Relaxed structures: Co2Pt2Cu3

In Co2Pt2Cu3, every Co atom was replaced by Rh or Ir. Each began in the structure of Co2Pt2Cu3, and the atoms and the lattice relaxed within its symmetry.

Co2Pt2Cu3 (C2/m), spin-polarized, relaxed in HSE06:
{"group": "C2/m", "cell": {"a": 11.322, "b": 2.727, "c": 6.456, "beta": 110.6}, "sites": [["Co", "4i", 0.1374, 0.5, 0.9297], ["Cu", "2d", 0, 0.5, 0.5], ["Cu", "4i", 0.0711, 0, 0.2147], ["Pt", "4i", 0.2113, 0, 0.6548]]}

Rh2Pt2Cu3 (C2/m), relaxed in PBEsol:
{"group": "C2/m", "cell": {"a": 11.304, "b": 2.688, "c": 6.525, "beta": 111.44}, "sites": [["Cu", "2d", 0, 0.5, 0.5], ["Cu", "4i", 0.0685, 0, 0.214], ["Pt", "4i", 0.2119, 0, 0.642], ["Rh", "4i", 0.1408, 0.5, 0.9306]]}

Rh2Pt2Cu3 (C2/m), relaxed in HSE06:
{"group": "C2/m", "cell": {"a": 11.505, "b": 2.689, "c": 6.576, "beta": 111.76}, "sites": [["Cu", "2d", 0, 0.5, 0.5], ["Cu", "4i", 0.0668, 0, 0.2093], ["Pt", "4i", 0.2122, 0, 0.6389], ["Rh", "4i", 0.1456, 0.5, 0.9303]]}

Ir2Pt2Cu3 (C2/m), relaxed in PBEsol:
{"group": "C2/m", "cell": {"a": 11.428, "b": 2.695, "c": 6.557, "beta": 112.03}, "sites": [["Cu", "2d", 0, 0.5, 0.5], ["Cu", "4i", 0.0682, 0, 0.2101], ["Ir", "4i", 0.1423, 0.5, 0.9287], ["Pt", "4i", 0.2117, 0, 0.6393]]}

Ir2Pt2Cu3 (C2/m), relaxed in HSE06:
{"group": "C2/m", "cell": {"a": 11.586, "b": 2.699, "c": 6.598, "beta": 112.14}, "sites": [["Cu", "2d", 0, 0.5, 0.5], ["Cu", "4i", 0.0669, 0, 0.206], ["Ir", "4i", 0.1465, 0.5, 0.9276], ["Pt", "4i", 0.2122, 0, 0.6375]]}

Rh2Pt2Cu3 (C2/m), held on the lattice of Co2Pt2Cu3, relaxed in r2SCAN:
{"group": "C2/m", "cell": {"a": 11.107, "b": 2.672, "c": 6.453, "beta": 111.16}, "sites": [["Cu", "2d", 0, 0.5, 0.5], ["Cu", "4i", 0.0687, 0, 0.2166], ["Pt", "4i", 0.2113, 0, 0.6423], ["Rh", "4i", 0.139, 0.5, 0.9318]]}

Rh2Pt2Cu3 (C2/m), held on the lattice of Co2Pt2Cu3, relaxed in PBEsol:
{"group": "C2/m", "cell": {"a": 10.919, "b": 2.654, "c": 6.388, "beta": 110.77}, "sites": [["Cu", "2d", 0, 0.5, 0.5], ["Cu", "4i", 0.069, 0, 0.2192], ["Pt", "4i", 0.2116, 0, 0.6436], ["Rh", "4i", 0.1384, 0.5, 0.9333]]}

Rh2Pt2Cu3 (C2/m), held on the lattice of Co2Pt2Cu3, relaxed in HSE06:
{"group": "C2/m", "cell": {"a": 11.331, "b": 2.727, "c": 6.456, "beta": 110.64}, "sites": [["Cu", "2d", 0, 0.5, 0.5], ["Cu", "4i", 0.0663, 0, 0.2117], ["Pt", "4i", 0.2116, 0, 0.6393], ["Rh", "4i", 0.1449, 0.5, 0.9332]]}
